Crystal record: TiNbGeC (P-6m2)

TiNbGeC was built from TiNbGaC (P-6m2) by replacing Ga by Ge.

Method
We optimised the atoms and lattice with plane-wave r2SCAN in our DFT code, keeping the symmetry. For comparison we relaxed it with the hybrid HSE06 (our DFT code) and PBEsol (our DFT code).

Computing times, on virtual CPUs of a shared AMD EPYC server
Method | k-points | One run
r2SCAN (our DFT code) | 14×14×3 | 51 s on 1 CPU
PBEsol (our DFT code) | 14×14×3 | 25 s on 1 CPU
MS2 (GPAW) | 14×14×3 | not given
HSE06 (our DFT code) | 11×11×3 | 57 s on 6 CPUs
One run is the wall time to compute the 8-atom cell from scratch, at fixed geometry with those k-points, plus any analysis of its bands, orbitals and charges, which differs between methods.

The formation energy's elemental references include diamond-cubic C. The resistivity is only the part that phonons cause in a perfect, ordered crystal, by the Boltzmann equation with harmonic phonons and no thermal expansion. In tests, half of 74 compounds measured 1.1 to 2 times r2SCAN's value, or 1.2 to 2.1 times PBEsol's, in part from their defects. A quarter measured more, carbides often several times as much, and a few about a third less than was computed. The mean over directions is the inverse of the mean conductivity, and is near a polycrystal's value. HSE06 tends to make a metal's bands too wide and its moments too large, so a GGA is often nearer to measurement.

Structure
The crystal is hexagonal (P-6m2). Its primitive cell in POSCAR format:
TiNbGeC
1.0
3.1326 0 0
-1.5663 2.7129 0
0 0 12.9755
C Ti Ge Nb
2 2 2 2
Direct
0.6667 0.3333 0.2567
0.6667 0.3333 0.7433
0 0 0.3427
0 0 0.6573
0 0 0
0.3333 0.6667 0.5
0.3333 0.6667 0.1596
0.3333 0.6667 0.8404

Properties
Formation energy (eV/atom): r2SCAN gives −0.769, HSE06 gives −0.791, PBEsol gives −0.773
Volume per atom (Å³): r2SCAN gives 13.78, HSE06 gives 13.57, PBEsol gives 13.50
Resistivity from phonons at 300 K (mean over directions), in μΩ cm: r2SCAN gives 42.2, PBEsol gives 28.4
Bulk modulus (GPa): PBEsol gives 188

It has no band gap in r2SCAN, and the states at the Fermi level are mainly Nb d and Ti d. It has none in HSE06 either.

Stability
At 0 K, r2SCAN finds no imaginary vibration in a supercell of 400 atoms.